Relaxed structures: Rb2MnF5

One point defect at a time was put into Rb2MnF5: Mn vacancy; Rb vacancy; H interstitial. The perfect cell has 32 atoms. Its lattice was held, and the atoms relaxed.

Rb2MnF5 (P4/mmm), spin-polarized, relaxed in r2SCAN:
{"group": "P4/mmm", "cell": {"a": 6.022, "c": 4.154}, "sites": [["F", "1b", 0, 0, 0.5], ["F", "4j", 0.2184, 0.2184, 0], ["Mn", "1a", 0, 0, 0], ["Rb", "2e", 0, 0.5, 0.5]]}

Rb2MnF5 (P4/mmm), spin-polarized, relaxed in r2SCAN+rVV10:
{"group": "P4/mmm", "cell": {"a": 5.936, "c": 4.138}, "sites": [["F", "1b", 0, 0, 0.5], ["F", "4j", 0.2214, 0.2214, 0], ["Mn", "1a", 0, 0, 0], ["Rb", "2e", 0, 0.5, 0.5]]}

A neutral Mn vacancy in Rb2MnF5 (P4/mmm), 32-atom cell, spin-polarized, relaxed in r2SCAN:
{"group": "P4/mmm", "cell": {"a": 8.516, "c": 8.309}, "sites": [["F", "2g", 0, 0, 0.283], ["F", "2h", 0.5, 0.5, 0.2217], ["F", "4l", 0, 0.2778, 0], ["F", "4m", 0, 0.2129, 0.5], ["F", "4n", 0.2891, 0.5, 0], ["F", "4o", 0.2858, 0.5, 0.5], ["Mn", "1b", 0, 0, 0.5], ["Mn", "1c", 0.5, 0.5, 0], ["Mn", "1d", 0.5, 0.5, 0.5], ["Rb", "8r", 0.2361, 0.2361, 0.2278]]}

A neutral Mn vacancy in Rb2MnF5 (P4/mmm), 32-atom cell, spin-polarized, relaxed in PBEsol:
{"group": "P4/mmm", "cell": {"a": 8.486, "c": 8.311}, "sites": [["F", "2g", 0, 0, 0.2829], ["F", "2h", 0.5, 0.5, 0.2246], ["F", "4l", 0, 0.2782, 0], ["F", "4m", 0, 0.2136, 0.5], ["F", "4n", 0.2887, 0.5, 0], ["F", "4o", 0.2874, 0.5, 0.5], ["Mn", "1b", 0, 0, 0.5], ["Mn", "1c", 0.5, 0.5, 0], ["Mn", "1d", 0.5, 0.5, 0.5], ["Rb", "8r", 0.2328, 0.2328, 0.222]]}

A neutral Mn vacancy in Rb2MnF5 (P4/mmm), 32-atom cell, spin-polarized, relaxed in r2SCAN+rVV10:
{"group": "P4/mmm", "cell": {"a": 8.394, "c": 8.275}, "sites": [["F", "2g", 0, 0, 0.2822], ["F", "2h", 0.5, 0.5, 0.2226], ["F", "4l", 0, 0.2785, 0], ["F", "4m", 0, 0.2158, 0.5], ["F", "4n", 0.2863, 0.5, 0], ["F", "4o", 0.2826, 0.5, 0.5], ["Mn", "1b", 0, 0, 0.5], ["Mn", "1c", 0.5, 0.5, 0], ["Mn", "1d", 0.5, 0.5, 0.5], ["Rb", "8r", 0.2372, 0.2372, 0.2292]]}

A neutral Rb vacancy in Rb2MnF5 (P4/mmm), 32-atom cell, spin-polarized, relaxed in r2SCAN:
{"group": "C2/m", "cell": {"a": 12.044, "b": 12.044, "c": 8.309, "beta": 90.0}, "sites": [["F", "4i", 0.2395, 0.5, 0.4999], ["F", "4i", 0.2458, 0.5, 0.0001], ["F", "8j", 0.1388, 0.3923, 0.2466], ["F", "8j", 0.1388, 0.3922, 0.7534], ["F", "8j", 0.1478, 0.1093, 0.262], ["F", "8j", 0.1478, 0.1093, 0.738], ["Mn", "4i", 0.2481, 0.5, 0.2492], ["Mn", "4i", 0.2481, 0.5, 0.7508], ["Rb", "2b", 0, 0.5, 0], ["Rb", "2c", 0, 0, 0.5], ["Rb", "2d", 0, 0.5, 0.5], ["Rb", "4e", 0.25, 0.25, 0], ["Rb", "4f", 0.25, 0.25, 0.5]]}

A neutral Rb vacancy in Rb2MnF5 (P4/mmm), 32-atom cell, spin-polarized, relaxed in PBEsol:
{"group": "Cmmm", "cell": {"a": 12.001, "b": 12.001, "c": 8.311}, "sites": [["F", "4i", 0, 0.2461, 0], ["F", "4j", 0, 0.2379, 0.5], ["F", "16r", 0.108, 0.1383, 0.2457], ["F", "16r", 0.1094, 0.3519, 0.263], ["Mn", "8n", 0, 0.2476, 0.2492], ["Rb", "2a", 0, 0, 0], ["Rb", "2c", 0, 0.5, 0.5], ["Rb", "2d", 0, 0, 0.5], ["Rb", "4e", 0.25, 0.25, 0], ["Rb", "4f", 0.25, 0.25, 0.5]]}

A neutral Rb vacancy in Rb2MnF5 (P4/mmm), 32-atom cell, spin-polarized, relaxed in r2SCAN+rVV10:
{"group": "C2/m", "cell": {"a": 11.871, "b": 11.871, "c": 8.275, "beta": 90.0}, "sites": [["F", "4i", 0.2417, 0.5, 0.5002], ["F", "4i", 0.2463, 0.5, 0.9998], ["F", "8j", 0.1384, 0.3909, 0.7527], ["F", "8j", 0.1384, 0.3909, 0.2473], ["F", "8j", 0.1451, 0.1108, 0.7392], ["F", "8j", 0.1452, 0.1108, 0.2607], ["Mn", "4i", 0.2493, 0.5, 0.7511], ["Mn", "4i", 0.2493, 0.5, 0.2489], ["Rb", "2b", 0, 0.5, 0], ["Rb", "2c", 0, 0, 0.5], ["Rb", "2d", 0, 0.5, 0.5], ["Rb", "4e", 0.25, 0.25, 0], ["Rb", "4f", 0.25, 0.25, 0.5]]}

A neutral H interstitial in Rb2MnF5 (P4/mmm), 32-atom cell, spin-polarized, relaxed in r2SCAN:
33
Lattice="0 0 8.3086 6.0218 6.0218 0 -6.0218 6.0218 0" pbc="T T T"
Rb -0.352 9.124 1.933
Rb 0.173 3.103 2.114
Rb -2.952 5.897 2.052
F -5.935 6.014 2.08
F 0.086 6.212 2.079
Rb 3.07 6.33 2.052
Mn 0.005 0.05 4.091
F -1.316 1.545 4.091
F -1.312 4.665 4.091
F 4.666 4.742 4.091
F 1.503 4.98 4.091
Mn 0.008 6.159 4.091
F -4.515 7.247 4.091
F -1.355 7.482 4.091
F 1.495 7.975 4.091
H 1.548 9.123 4.091
F 1.504 10.257 4.091
Rb 0.173 3.103 6.068
Rb -2.952 5.897 6.131
F -5.935 6.014 6.103
F 0.086 6.212 6.104
Rb 3.07 6.33 6.131
Rb -0.352 9.124 6.25
Mn 0.065 0.084 8.246
F -1.158 1.471 8.246
F -1.158 4.734 8.246
F 1.443 4.893 8.246
F 4.672 4.895 8.246
Mn 0.065 6.121 8.246
F -4.579 7.334 8.246
F -1.35 7.331 8.246
F 1.278 7.516 8.246
F 1.278 10.733 8.246

A neutral H interstitial in Rb2MnF5 (P4/mmm), 32-atom cell, spin-polarized, relaxed in PBEsol:
33
Lattice="0 0 8.311 6.0005 6.0005 0 -6.0005 6.0005 0" pbc="T T T"
Rb -0.319 9.092 1.944
Rb 0.138 3.092 2.12
Rb -2.95 5.891 2.064
F -5.916 5.993 2.103
F 0.084 6.191 2.102
Rb 3.05 6.292 2.064
Mn -0.003 0.061 4.093
F -1.329 1.544 4.093
F -1.327 4.641 4.093
F 4.66 4.723 4.093
F 1.485 4.943 4.093
Mn 0 6.124 4.093
F -4.515 7.239 4.093
F -1.341 7.46 4.093
F 1.54 7.939 4.093
H 1.595 9.088 4.093
F 1.545 10.231 4.093
Rb 0.138 3.092 6.065
Rb -2.95 5.891 6.121
F -5.916 5.993 6.082
F 0.084 6.191 6.083
Rb 3.05 6.292 6.121
Rb -0.319 9.092 6.241
Mn 0.06 0.082 8.248
F -1.173 1.453 8.248
F -1.173 4.73 8.248
F 1.422 4.867 8.248
F 4.665 4.86 8.248
Mn 0.06 6.102 8.248
F -4.579 7.317 8.248
F -1.336 7.323 8.248
F 1.283 7.48 8.248
F 1.283 10.705 8.248
